Computed properties of WAu5 (P-62m)

WAu5 was built from WNi5 (P-62m) by replacing Ni by Au.

How was it computed?
Structure relaxed by r2SCAN in the program VASP. Also run on that structure: RPA@r2SCAN (VASP). Relaxed separately: PBEsol (GPAW) and the machine-learned potential PET-OMat-S.

Computing times, on virtual CPUs of a shared Intel Xeon server
Method | k-points | One run
r2SCAN (VASP) | 10×10×10 | not given
r2SCAN (GPAW) | 10×10×10 | 3.4 min on 8 CPUs
PBEsol (GPAW) | 10×10×10 | 64 s on 6 CPUs
v2-sregTM (VASP) | 10×10×10 | not given
rSCAN (VASP) | 10×10×10 | not given
RPA@r2SCAN (VASP) | n/a | not given
PET-OMat-S | n/a | under 1 s on 1 CPU
One run is the wall time to compute the 6-atom cell from scratch, at fixed geometry with those k-points, plus any analysis of its bands, orbitals and charges, which differs between methods. The RPA's time for a cell covers about twenty starts of its program, on the primitive cell and several k-meshes, which count as one run.

The RPA's numerical error is about 5 meV per atom in a crystal with a clear gap and 15 in one without, or at times three times that, so it doesn't resolve smaller differences. The density of states is a broadened average over interpolated bands, and can be 20% or more from the value at the Fermi level itself.

Where are the atoms?
The crystal is hexagonal (P-62m). Its primitive cell in fractional coordinates:
a, b, c = 4.968, 4.968, 4.795 Å; α, β, γ = 90°, 90°, 120°
Au 0.3333 0.6667 0
Au 0.6667 0.3333 0
Au 0.3193 0 0.5
Au 0.6807 0.6807 0.5
Au 0 0.3193 0.5
W 0 0 0

What is known of its stability?
At 0 K, PET-OMat-S finds no imaginary vibration in a supercell of 48 atoms. In r2SCAN it is unstable against its elements.

What does the calculation predict?
Property | Method and value
Formation energy (eV/atom) | r2SCAN gives 0.322, PBEsol gives 0.269, RPA@r2SCAN gives 0.315, PET-OMat-S gives 0.274
Volume per atom (Å³) | r2SCAN gives 17.08, PBEsol gives 16.86, PET-OMat-S gives 17.43
Bulk modulus (GPa) | PET-OMat-S gives 166
Density of states at E_F (states/eV per atom) | r2SCAN gives 0.57, PBEsol gives 0.59

It has no band gap in r2SCAN, and the states at the Fermi level are mainly W d and Au d. The hybrid HSE06 in the program VASP has no result, as it failed a test of convergence.